Relaxed structures: GaAlPAs

The amount of Te in GaAlPAs was varied, by putting it in place of one As atom in cells of 40 and 16 atoms. In each cell the atoms and the lattice relaxed.

GaAlPAs (Pmm2), relaxed in SG4 (VASP):
{"group": "Pmm2", "cell": {"a": 3.923, "b": 3.925, "c": 5.546}, "sites": [["Al", "1a", 0, 0, 0.9906], ["As", "1c", 0.5, 0, 0.2501], ["Ga", "1d", 0.5, 0.5, 0.5091], ["P", "1b", 0, 0.5, 0.7501]]}

Te substituting for As in GaAlPAs (Pmm2), 10% Te, relaxed in r2SCAN (VASP):
{"group": "C2", "cell": {"a": 17.645, "b": 11.225, "c": 12.473, "beta": 134.95}, "sites": [["Al", "4c", 0.0493, 0.8463, 0.1981], ["Al", "4c", 0.0513, 0.3445, 0.2009], ["Al", "4c", 0.1498, 0.8465, 0.5999], ["Al", "4c", 0.1621, 0.3336, 0.6083], ["Al", "4c", 0.2495, 0.3469, 0.9983], ["As", "2b", 0, 0.9743, 0.5], ["As", "4c", 0.0993, 0.4732, 0.9013], ["As", "4c", 0.1002, 0.9745, 0.9001], ["As", "4c", 0.1985, 0.9754, 0.2973], ["As", "4c", 0.2002, 0.474, 0.3009], ["Ga", "4c", 0.0498, 0.1033, 0.6996], ["Ga", "4c", 0.0546, 0.6178, 0.7188], ["Ga", "4c", 0.1492, 0.6034, 0.1005], ["Ga", "4c", 0.1492, 0.1053, 0.0978], ["Ga", "4c", 0.2494, 0.6028, 0.5001], ["P", "2a", 0, 0.2258, 0], ["P", "2a", 0, 0.7253, 0], ["P", "4c", 0.1003, 0.2227, 0.3986], ["P", "4c", 0.102, 0.7284, 0.4006], ["P", "4c", 0.2011, 0.2227, 0.8026], ["P", "4c", 0.2023, 0.7287, 0.8027], ["Te", "2b", 0, 0.4747, 0.5]]}

Te substituting for As in GaAlPAs (Pmm2), 10% Te, relaxed in PBEsol (VASP):
{"group": "C2", "cell": {"a": 17.623, "b": 11.207, "c": 12.471, "beta": 134.93}, "sites": [["Al", "4c", 0.0498, 0.954, 0.9001], ["Al", "4c", 0.0537, 0.4666, 0.8917], ["Al", "4c", 0.1488, 0.4541, 0.6983], ["Al", "4c", 0.1495, 0.9558, 0.7009], ["Al", "4c", 0.2489, 0.4534, 0.4985], ["As", "2a", 0, 0.8251, 0], ["As", "4c", 0.0987, 0.3238, 0.7973], ["As", "4c", 0.1005, 0.8254, 0.8008], ["As", "4c", 0.1979, 0.8264, 0.5985], ["As", "4c", 0.2002, 0.325, 0.6002], ["Ga", "4c", 0.0487, 0.6962, 0.3995], ["Ga", "4c", 0.0516, 0.1945, 0.4025], ["Ga", "4c", 0.1497, 0.6966, 0.1996], ["Ga", "4c", 0.1644, 0.1822, 0.2189], ["Ga", "4c", 0.2495, 0.1971, 0.9999], ["P", "2b", 0, 0.0746, 0.5], ["P", "2b", 0, 0.5751, 0.5], ["P", "4c", 0.1003, 0.0719, 0.3027], ["P", "4c", 0.1017, 0.5777, 0.3028], ["P", "4c", 0.2014, 0.0721, 0.0991], ["P", "4c", 0.2018, 0.5777, 0.1018], ["Te", "2a", 0, 0.3244, 0]]}

Te substituting for As in GaAlPAs (Pmm2), 10% Te, relaxed in SG4 (VASP):
{"group": "C2", "cell": {"a": 17.574, "b": 11.18, "c": 12.437, "beta": 134.94}, "sites": [["Al", "4c", 0.0498, 0.9542, 0.9001], ["Al", "4c", 0.0537, 0.4668, 0.8914], ["Al", "4c", 0.1487, 0.4544, 0.6983], ["Al", "4c", 0.1495, 0.9559, 0.701], ["Al", "4c", 0.2489, 0.4536, 0.4986], ["As", "2a", 0, 0.8252, 0], ["As", "4c", 0.0986, 0.3236, 0.7971], ["As", "4c", 0.1005, 0.8254, 0.8009], ["As", "4c", 0.1979, 0.8266, 0.5985], ["As", "4c", 0.2002, 0.3251, 0.6003], ["Ga", "4c", 0.0487, 0.6961, 0.3996], ["Ga", "4c", 0.0517, 0.1943, 0.4027], ["Ga", "4c", 0.1497, 0.6964, 0.1996], ["Ga", "4c", 0.1647, 0.1818, 0.2192], ["Ga", "4c", 0.2495, 0.1969, 0.9998], ["P", "2b", 0, 0.0745, 0.5], ["P", "2b", 0, 0.5752, 0.5], ["P", "4c", 0.1002, 0.0718, 0.3027], ["P", "4c", 0.1019, 0.5778, 0.3029], ["P", "4c", 0.2014, 0.0721, 0.0989], ["P", "4c", 0.2017, 0.5776, 0.1018], ["Te", "2a", 0, 0.3243, 0]]}

Te substituting for As in GaAlPAs (Pmm2), 25% Te, relaxed in r2SCAN (VASP):
16
Lattice="0 -7.9492 0 -3.9626 -3.9746 -5.6566 3.9626 3.9746 -5.6566" pbc="T T T"
Al 0 -7.936 -11.263
Al 0 -3.988 -11.263
Te 0 -5.962 -7.061
As 0 -1.987 -7.084
Al 0 -3.815 -5.488
Al 0 -0.16 -5.488
P -1.997 -7.928 -4.248
P -1.997 -3.996 -4.248
P 1.997 -3.996 -4.248
P 1.997 0.021 -4.248
Ga -1.794 -1.987 -3.015
Ga 1.794 -1.987 -3.015
Ga -1.975 -5.962 -2.874
Ga 1.975 -5.962 -2.874
As 0 -5.962 -1.404
As 0 -1.987 -1.366

Te substituting for As in GaAlPAs (Pmm2), 25% Te, relaxed in PBEsol (VASP):
16
Lattice="0 -7.9322 0 -3.9615 -3.9661 -5.6488 3.9615 3.9661 -5.6488" pbc="T T T"
Al 0 -7.918 -11.243
Al 0 -3.981 -11.243
Te 0 -5.949 -7.058
As 0 -1.983 -7.088
Al 0 -3.804 -5.479
Al 0 -0.163 -5.479
P -1.999 -7.908 -4.238
P -1.999 -3.99 -4.238
P 1.999 -3.99 -4.238
P 1.999 0.024 -4.238
Ga -1.794 -1.983 -3.012
Ga 1.794 -1.983 -3.012
Ga -1.971 -5.949 -2.871
Ga 1.971 -5.949 -2.871
As 0 -5.949 -1.407
As 0 -1.983 -1.367

Te substituting for As in GaAlPAs (Pmm2), 25% Te, relaxed in SG4 (VASP):
16
Lattice="0 -7.9092 0 -3.9499 -3.9546 -5.6324 3.9499 3.9546 -5.6324" pbc="T T T"
Al 0 -7.894 -11.209
Al 0 -3.97 -11.209
As 0 -1.977 -7.073
Te 0 -5.932 -7.034
Al 0 -3.786 -5.459
Al 0 -0.168 -5.459
P -1.994 -7.884 -4.226
P -1.994 -3.98 -4.226
P 1.994 -3.98 -4.226
P 1.994 0.025 -4.226
Ga -1.787 -1.977 -3.006
Ga 1.787 -1.977 -3.006
Ga -1.963 -5.932 -2.866
Ga 1.963 -5.932 -2.866
As 0 -5.932 -1.403
As 0 -1.977 -1.36
